Relaxed structures: MoS2

A second layer was laid on a sheet of MoS2, in different stackings. The atoms and the in-plane lattice relaxed, and the threefold axis kept the layers from sliding.

A sheet of MoS2, two layers, turned 180°, S over a hollow, relaxed in PBE+D3(BJ) (GPAW):
6
Lattice="3.153 0 0 -1.5765 2.7306 0 0 0 22.2741" pbc="T T F"
S 0 0 6.525
Mo 1.577 0.91 8.093
S 0 0 9.657
S 0 1.82 12.617
Mo 1.577 0.91 14.181
S 0 1.82 15.749
